Relaxed structures: Ga3AlN4

In Ga3AlN4, every N atom was replaced by P, As or Sb. Each began in the structure of Ga3AlN4, and the atoms and the lattice relaxed within its symmetry.

Ga3AlN4 (P3m1), relaxed in LDA (GPAW):
{"group": "P3m1", "cell": {"a": 3.17, "c": 10.295}, "sites": [["Al", "1a", 0, 0, 0.7488], ["Ga", "1a", 0, 0, 0.2494], ["Ga", "1c", "2/3", "1/3", 0.5034], ["Ga", "1c", "2/3", "1/3", 0.996], ["N", "1a", 0, 0, 0.4399], ["N", "1a", 0, 0, 0.9315], ["N", "1c", "2/3", "1/3", 0.1863], ["N", "1c", "2/3", "1/3", 0.6947]]}

Ga3AlN4 (P3m1), relaxed in PBE+D3 (SIESTA):
{"group": "P3m1", "cell": {"a": 3.185, "c": 10.381}, "sites": [["Al", "1a", 0, 0, 0.749], ["Ga", "1a", 0, 0, 0.2496], ["Ga", "1c", "2/3", "1/3", 0.5031], ["Ga", "1c", "2/3", "1/3", 0.9966], ["N", "1a", 0, 0, 0.4395], ["N", "1a", 0, 0, 0.9322], ["N", "1c", "2/3", "1/3", 0.1864], ["N", "1c", "2/3", "1/3", 0.6936]]}

Ga3AlP4 (P3m1), relaxed in LDA (GPAW):
{"group": "P3m1", "cell": {"a": 3.832, "c": 12.624}, "sites": [["Al", "1a", 0, 0, 0.7497], ["Ga", "1a", 0, 0, 0.2503], ["Ga", "1c", "2/3", "1/3", 0.0004], ["Ga", "1c", "2/3", "1/3", 0.5005], ["P", "1a", 0, 0, 0.4374], ["P", "1a", 0, 0, 0.9366], ["P", "1c", "2/3", "1/3", 0.1874], ["P", "1c", "2/3", "1/3", 0.6877]]}

Ga3AlP4 (P3m1), relaxed in PBE+D3 (SIESTA):
{"group": "P3m1", "cell": {"a": 3.882, "c": 12.805}, "sites": [["Al", "1a", 0, 0, 0.7498], ["Ga", "1a", 0, 0, 0.2503], ["Ga", "1c", "2/3", "1/3", 0.0002], ["Ga", "1c", "2/3", "1/3", 0.5008], ["P", "1a", 0, 0, 0.4374], ["P", "1a", 0, 0, 0.9364], ["P", "1c", "2/3", "1/3", 0.1872], ["P", "1c", "2/3", "1/3", 0.6879]]}

Ga3AlAs4 (P3m1), relaxed in PBEsol (VASP):
{"group": "P3m1", "cell": {"a": 3.996, "c": 13.165}, "sites": [["Al", "1a", 0, 0, 0.7497], ["As", "1a", 0, 0, 0.4372], ["As", "1a", 0, 0, 0.9373], ["As", "1c", "2/3", "1/3", 0.1876], ["As", "1c", "2/3", "1/3", 0.6871], ["Ga", "1a", 0, 0, 0.2503], ["Ga", "1c", "2/3", "1/3", 0.0007], ["Ga", "1c", "2/3", "1/3", 0.5002]]}

Ga3AlAs4 (P3m1), relaxed in PBE+D3 (SIESTA):
{"group": "P3m1", "cell": {"a": 4.053, "c": 13.342}, "sites": [["Al", "1a", 0, 0, 0.7496], ["As", "1a", 0, 0, 0.4375], ["As", "1a", 0, 0, 0.9363], ["As", "1c", "2/3", "1/3", 0.1872], ["As", "1c", "2/3", "1/3", 0.6882], ["Ga", "1a", 0, 0, 0.2503], ["Ga", "1c", "2/3", "1/3", 0], ["Ga", "1c", "2/3", "1/3", 0.5009]]}

Ga3AlSb4 (P3m1), relaxed in PBEsol (VASP):
{"group": "P3m1", "cell": {"a": 4.32, "c": 14.231}, "sites": [["Al", "1a", 0, 0, 0.75], ["Ga", "1a", 0, 0, 0.2502], ["Ga", "1c", "2/3", "1/3", 0.0013], ["Ga", "1c", "2/3", "1/3", 0.4994], ["Sb", "1a", 0, 0, 0.4369], ["Sb", "1a", 0, 0, 0.9383], ["Sb", "1c", "2/3", "1/3", 0.1879], ["Sb", "1c", "2/3", "1/3", 0.6861]]}

Ga3AlSb4 (P3m1), relaxed in PBE+D3 (SIESTA):
{"group": "P3m1", "cell": {"a": 4.378, "c": 14.406}, "sites": [["Al", "1a", 0, 0, 0.7498], ["Ga", "1a", 0, 0, 0.2502], ["Ga", "1c", "2/3", "1/3", 0.0004], ["Ga", "1c", "2/3", "1/3", 0.5002], ["Sb", "1a", 0, 0, 0.4373], ["Sb", "1a", 0, 0, 0.9372], ["Sb", "1c", "2/3", "1/3", 0.1874], ["Sb", "1c", "2/3", "1/3", 0.6874]]}
